Relaxed structures: RbLiCdS2

Films of RbLiCdS2 with (010) faces were cut to different thicknesses. Each has the bulk's composition, and bare surfaces. Indices refer to the conventional cell of the ordered crystal (C2/m). The in-plane lattice was held at the bulk's, and all atoms relaxed.

The (010) surface of RbLiCdS2 (C2/m), 4.2 Å film, relaxed in HSE06:
20
Lattice="9.3556 -0.0151 0 -2.0473 13.1681 0 0 0 15.1014" pbc="T T F"
S 3.999 1.846 6.294
S 3.309 11.307 6.294
Rb 7.183 4.602 6.511
Rb 0.125 8.551 6.511
Cd 6.167 0.404 6.689
Li 3.083 3.98 6.747
Li 4.226 9.173 6.747
Cd 1.142 12.749 6.689
S 0.929 4.919 6.825
S 6.379 8.234 6.825
S 7.403 1.65 8.277
S -0.094 11.503 8.277
Li 5.249 2.589 8.354
Cd 2.165 6.165 8.413
Cd 5.143 6.988 8.413
Li 2.059 10.564 8.354
Rb 1.149 1.967 8.59
Rb 6.159 11.186 8.59
S 4.333 4.723 8.807
S 2.976 8.43 8.807

The (010) surface of RbLiCdS2 (C2/m), 4.2 Å film, relaxed in PBEsol:
20
Lattice="9.2697 0.0001 0 -2.0075 12.9509 0 0 0 15.1014" pbc="T T F"
S 3.984 1.848 6.248
S 3.279 11.103 6.248
Rb 7.104 4.541 6.563
Rb 0.158 8.41 6.563
Cd 6.109 0.392 6.674
Li 3.077 3.968 6.745
Li 4.185 8.983 6.745
Cd 1.153 12.559 6.674
S 0.91 4.877 6.834
S 6.352 8.074 6.834
S 7.356 1.599 8.268
S -0.094 11.352 8.268
Li 5.188 2.507 8.357
Cd 2.157 6.084 8.428
Cd 5.106 6.867 8.428
Li 2.074 10.444 8.357
Rb 1.162 1.934 8.539
Rb 6.101 11.017 8.539
S 4.282 4.628 8.854
S 2.98 8.323 8.854

The (010) surface of RbLiCdS2 (C2/m), 4.2 Å film, relaxed in r2SCAN:
20
Lattice="9.3628 -0.0103 0 -2.0422 13.111 0 0 0 15.1014" pbc="T T F"
S 4.02 1.86 6.269
S 3.3 11.241 6.269
Rb 7.164 4.585 6.512
Rb 0.156 8.516 6.512
Cd 6.172 0.388 6.674
Li 3.088 3.991 6.735
Li 4.232 9.109 6.735
Cd 1.148 12.713 6.674
S 0.922 4.933 6.829
S 6.399 8.168 6.829
S 7.42 1.612 8.273
S -0.099 11.488 8.273
Li 5.253 2.554 8.366
Cd 2.169 6.158 8.428
Cd 5.151 6.943 8.428
Li 2.067 10.547 8.366
Rb 1.177 1.96 8.59
Rb 6.143 11.14 8.59
S 4.322 4.686 8.832
S 2.999 8.415 8.832

The (010) surface of RbLiCdS2 (C2/m), 6.3 Å film, relaxed in HSE06:
30
Lattice="9.3556 -0.0151 0 -2.0473 13.1681 0 0 0 17.2029" pbc="T T F"
Rb 7.127 4.878 6.285
Rb 0.181 8.275 6.285
S 3.958 1.791 6.394
S 3.351 11.361 6.394
S 1.035 5.07 6.456
S 6.273 8.083 6.456
Li 3.176 4.183 6.587
Li 4.132 8.97 6.587
Cd 6.119 0.485 6.845
Cd 1.189 12.668 6.845
S 7.35 1.67 8.601
Rb 1.108 2.44 8.601
Li 4.864 2.562 8.601
S 4.482 4.817 8.601
Cd 1.932 5.931 8.601
Cd 5.377 7.222 8.601
S 2.826 8.336 8.601
Li 2.444 10.591 8.601
Rb 6.2 10.713 8.601
S -0.042 11.483 8.601
Cd 6.119 0.485 10.358
Cd 1.189 12.668 10.358
Li 3.176 4.183 10.616
Li 4.132 8.97 10.616
S 1.035 5.07 10.747
S 6.273 8.083 10.747
S 3.958 1.791 10.809
S 3.351 11.361 10.809
Rb 7.127 4.878 10.918
Rb 0.181 8.275 10.918

The (010) surface of RbLiCdS2 (C2/m), 6.3 Å film, relaxed in PBEsol:
30
Lattice="9.2697 0.0001 0 -2.0075 12.9509 0 0 0 17.2029" pbc="T T F"
Rb 7.063 4.785 6.346
Rb 0.2 8.166 6.346
S 3.918 1.784 6.402
S 3.345 11.167 6.402
S 1.005 4.986 6.465
S 6.257 7.965 6.465
Li 3.163 4.158 6.582
Li 4.099 8.793 6.582
Cd 6.064 0.485 6.888
Cd 1.199 12.466 6.888
S 7.306 1.693 8.601
Rb 1.139 2.381 8.601
Li 4.823 2.518 8.601
S 4.449 4.762 8.601
Cd 1.899 5.818 8.601
Cd 5.363 7.133 8.601
S 2.813 8.189 8.601
Li 2.439 10.433 8.601
Rb 6.123 10.57 8.601
S -0.044 11.258 8.601
Cd 6.064 0.485 10.315
Cd 1.199 12.466 10.315
Li 3.163 4.158 10.62
Li 4.099 8.793 10.62
S 1.005 4.986 10.738
S 6.257 7.965 10.738
S 3.918 1.784 10.801
S 3.345 11.167 10.801
Rb 7.063 4.785 10.857
Rb 0.2 8.166 10.857

The (010) surface of RbLiCdS2 (C2/m), 6.3 Å film, relaxed in r2SCAN:
30
Lattice="9.3628 -0.0103 0 -2.0422 13.111 0 0 0 17.2029" pbc="T T F"
Rb 7.131 4.827 6.314
Rb 0.19 8.273 6.314
S 3.958 1.795 6.399
S 3.363 11.306 6.399
S 1.028 5.045 6.451
S 6.293 8.056 6.451
Li 3.189 4.194 6.568
Li 4.131 8.906 6.568
Cd 6.122 0.485 6.861
Cd 1.199 12.616 6.861
S 7.365 1.69 8.601
Rb 1.146 2.403 8.601
Li 4.868 2.56 8.601
S 4.486 4.81 8.601
Cd 1.918 5.897 8.601
Cd 5.402 7.204 8.601
S 2.835 8.291 8.601
Li 2.453 10.541 8.601
Rb 6.175 10.697 8.601
S -0.044 11.411 8.601
Cd 6.122 0.485 10.342
Cd 1.199 12.616 10.342
Li 3.189 4.194 10.635
Li 4.131 8.906 10.635
S 3.958 1.795 10.804
S 1.028 5.045 10.752
S 6.293 8.056 10.752
S 3.363 11.306 10.804
Rb 7.131 4.827 10.889
Rb 0.19 8.273 10.889

The (010) surface of RbLiCdS2 (C2/m), 8.4 Å film, relaxed in HSE06:
40
Lattice="9.3556 -0.0151 0 -2.0473 13.1681 0 0 0 19.3043" pbc="T T F"
S 3.936 1.81 6.294
S 3.373 11.343 6.294
Rb 7.102 4.812 6.377
Rb 0.206 8.341 6.377
Li 3.139 4.122 6.61
S 0.982 5.02 6.629
S 6.326 8.133 6.629
Li 4.17 9.031 6.61
Cd 6.104 0.475 6.765
Cd 1.205 12.678 6.765
S 7.291 1.686 8.471
Rb 1.132 2.193 8.483
Rb 6.177 10.96 8.483
S 0.017 11.467 8.471
Li 4.859 2.481 8.559
S 4.5 4.829 8.636
S 2.808 8.324 8.636
Li 2.449 10.672 8.559
Cd 2.024 5.904 8.662
Cd 5.284 7.249 8.662
Cd 6.308 0.665 10.642
Cd 1.001 12.488 10.642
S 3.832 1.74 10.669
Li 3.473 4.088 10.746
Li 3.836 9.065 10.746
S 3.477 11.413 10.669
Rb 7.2 4.376 10.821
S 1.041 4.883 10.833
S 6.268 8.27 10.833
Rb 0.108 8.777 10.821
Cd 2.228 6.094 12.54
Cd 5.08 7.059 12.54
S 7.35 1.549 12.675
Li 5.193 2.447 12.694
Li 2.115 10.706 12.694
S -0.042 11.604 12.675
Rb 1.23 1.757 12.927
Rb 6.078 11.396 12.927
S 4.396 4.759 13.01
S 2.912 8.394 13.01

The (010) surface of RbLiCdS2 (C2/m), 8.4 Å film, relaxed in PBEsol:
40
Lattice="9.2697 0.0001 0 -2.0075 12.9509 0 0 0 19.3043" pbc="T T F"
S 3.904 1.805 6.299
S 3.358 11.146 6.299
Rb 7.034 4.727 6.448
Rb 0.228 8.224 6.448
Li 3.125 4.103 6.627
Li 4.137 8.848 6.627
S 0.95 4.942 6.669
S 6.312 8.009 6.669
Cd 6.049 0.471 6.797
Cd 1.213 12.48 6.797
S 7.255 1.69 8.468
Rb 1.153 2.14 8.49
Rb 6.109 10.811 8.49
S 0.008 11.261 8.468
Li 4.825 2.433 8.561
Li 2.437 10.518 8.561
S 4.472 4.764 8.653
Cd 1.999 5.795 8.694
Cd 5.263 7.156 8.694
S 2.791 8.187 8.653
Cd 6.267 0.68 10.61
Cd 0.995 12.27 10.61
S 3.794 1.712 10.651
Li 3.441 4.043 10.743
Li 3.821 8.908 10.743
S 3.468 11.239 10.651
Rb 7.113 4.336 10.814
S 1.011 4.785 10.837
S 6.251 8.166 10.837
Rb 0.149 8.615 10.814
Cd 2.217 6.004 12.507
Cd 5.045 6.946 12.507
S 7.316 1.534 12.635
S -0.053 11.417 12.635
Li 5.141 2.372 12.677
Li 2.121 10.579 12.677
Rb 1.232 1.748 12.857
Rb 6.031 11.203 12.857
S 4.361 4.671 13.006
S 2.901 8.28 13.006

The (010) surface of RbLiCdS2 (C2/m), 8.4 Å film, relaxed in r2SCAN:
40
Lattice="9.3628 -0.0103 0 -2.0422 13.111 0 0 0 19.3043" pbc="T T F"
S 3.944 1.818 6.289
S 3.376 11.282 6.289
Rb 7.096 4.762 6.389
Rb 0.225 8.338 6.389
Li 3.141 4.127 6.598
S 0.967 4.998 6.641
S 6.354 8.103 6.641
Li 4.18 8.974 6.598
Cd 6.109 0.465 6.771
Cd 1.211 12.635 6.771
S 7.307 1.693 8.46
Rb 1.151 2.163 8.502
Rb 6.17 10.938 8.502
S 0.013 11.408 8.46
Li 4.866 2.471 8.555
S 4.502 4.815 8.642
S 2.818 8.286 8.642
Li 2.455 10.629 8.555
Cd 2.018 5.876 8.672
Cd 5.302 7.225 8.672
Cd 6.323 0.669 10.633
Cd 0.997 12.431 10.633
S 3.839 1.731 10.662
Li 3.476 4.074 10.749
Li 3.845 9.027 10.749
S 3.481 11.37 10.662
Rb 7.191 4.383 10.803
S 1.034 4.852 10.844
S 6.286 8.248 10.844
Rb 0.13 8.718 10.803
Cd 2.232 6.08 12.533
Cd 5.088 7.021 12.533
S 7.375 1.547 12.663
Li 5.201 2.418 12.706
Li 2.12 10.683 12.706
S -0.054 11.554 12.663
Rb 1.246 1.783 12.915
Rb 6.075 11.318 12.915
S 4.397 4.727 13.016
S 2.923 8.374 13.016
